Relaxed structures: LiZnBiS4

In LiZnBiS4 at 0.5 GPa, every Li atom was replaced by Cu, Ag or In. Each began in the structure of LiZnBiS4, and the atoms and the lattice relaxed at 0.5 GPa within its symmetry.

CuZnBiS4 (I-4), at 0.5 GPa, relaxed in LDA (SIESTA):
{"group": "I-4", "cell": {"a": 5.033, "c": 10.992}, "sites": [["Bi", "2d", 0, 0.5, 0.75], ["Cu", "2b", 0, 0, 0.5], ["S", "8g", 0.177, 0.6895, 0.3778], ["Zn", "2a", 0, 0, 0]]}

InZnBiS4 (I-4), at 0.5 GPa, relaxed in r2SCAN (our DFT code):
{"group": "I-4", "cell": {"a": 5.491, "c": 12.085}, "sites": [["Bi", "2d", 0, 0.5, 0.75], ["In", "2b", 0, 0, 0.5], ["S", "8g", 0.2091, 0.2701, 0.1173], ["Zn", "2a", 0, 0, 0]]}

InZnBiS4 (I-4), at 0.5 GPa, relaxed in PBE (our DFT code):
{"group": "I-4", "cell": {"a": 5.543, "c": 12.188}, "sites": [["Bi", "2d", 0, 0.5, 0.75], ["In", "2b", 0, 0, 0.5], ["S", "8g", 0.21, 0.2695, 0.1175], ["Zn", "2a", 0, 0, 0]]}

InZnBiS4 (I-4), at 0.5 GPa, relaxed in LDA (SIESTA):
{"group": "I-4", "cell": {"a": 5.408, "c": 11.48}, "sites": [["Bi", "2d", 0, 0.5, 0.75], ["In", "2b", 0, 0, 0.5], ["S", "8g", 0.1895, 0.2881, 0.1236], ["Zn", "2a", 0, 0, 0]]}
